Relaxed structures: Re7B3

One point defect at a time was put into Re7B3: B vacancy; Re interstitial. The perfect cell has 40 atoms. Its lattice was held, and the atoms relaxed.

A neutral B vacancy in Re7B3 (P63mc), 40-atom cell, relaxed in PBEsol (VASP):
39
Lattice="7.4858 0 0 -3.7429 6.4829 0 0 0 9.7651" pbc="T T T"
Re 3.74 0.623 0.264
Re 2.41 2.927 0.264
Re 5.109 2.95 0.252
Re 0.005 4.325 0.449
Re 0.044 1.593 1.249
Re -2.342 5.724 1.249
Re 2.362 5.686 1.236
B 5.377 1.244 1.65
B 3.766 4.035 1.65
Re -1.358 3.538 2.683
Re 1.373 3.521 2.663
Re -0.007 5.911 2.663
Re 3.705 2.139 2.865
Re 1.397 0.806 3.614
Re 6.108 0.798 3.66
Re 3.745 4.89 3.66
B 0.014 2.459 4.081
B 1.604 5.248 4.095
B -1.606 5.266 4.081
Re 3.732 0.588 5.116
Re 2.375 2.938 5.116
Re 5.09 2.939 5.101
Re -0.003 4.32 5.343
Re -0.009 1.584 6.096
Re -2.376 5.683 6.096
Re 2.355 5.682 6.113
B 5.343 1.231 6.538
B 3.738 4.012 6.538
B 2.123 1.226 6.557
Re -1.363 3.535 7.56
Re 1.345 3.526 7.571
Re -0.016 5.885 7.571
Re 3.74 2.159 7.762
Re 1.382 0.798 8.596
Re 6.094 0.794 8.557
Re 3.735 4.881 8.557
B 0.002 2.459 9.005
B 1.605 5.249 8.989
B -1.613 5.255 9.005

A neutral Re interstitial in Re7B3 (P63mc), 40-atom cell, relaxed in PBEsol (VASP):
41
Lattice="7.4858 0 0 -3.7429 6.4829 0 0 0 9.7651" pbc="T T T"
Re 2.204 2.986 0.227
Re 3.582 0.554 0.275
Re 4.951 2.92 0.412
Re -0.134 4.311 0.388
Re -0.114 1.596 1.3
Re 2.27 5.644 1.253
Re -2.463 5.656 1.264
B 2.011 1.27 1.559
B 5.247 1.143 1.656
B 3.583 3.998 1.675
Re -1.374 3.545 2.69
Re 1.326 3.518 2.723
Re -0.057 5.88 2.65
Re 3.687 2.131 2.839
Re 1.347 0.783 3.518
Re 3.702 4.927 3.619
Re 6.071 0.816 3.669
B 1.639 5.28 4.006
B -0.009 2.466 4.141
B -1.649 5.26 4.068
Re 3.645 0.53 4.997
Re 5.014 3.077 4.954
Re 2.405 2.87 5.115
Re 0.082 4.422 5.138
Re 0.389 1.107 5.874
Re 2.429 5.438 6.099
B -0.6 2.85 6.237
Re -2.252 5.44 6.184
Re 5.467 1.263 6.526
B 2.356 1.079 6.66
B 3.8 3.873 6.654
Re 1.188 3.374 7.428
Re 0.015 5.858 7.569
Re -1.543 3.533 7.921
Re 3.605 2.183 7.986
Re 1.273 0.796 8.548
Re 3.694 4.888 8.646
Re 6.045 0.726 8.822
B -0.04 2.422 9.044
B 1.565 5.091 8.952
B -1.633 5.385 9.025
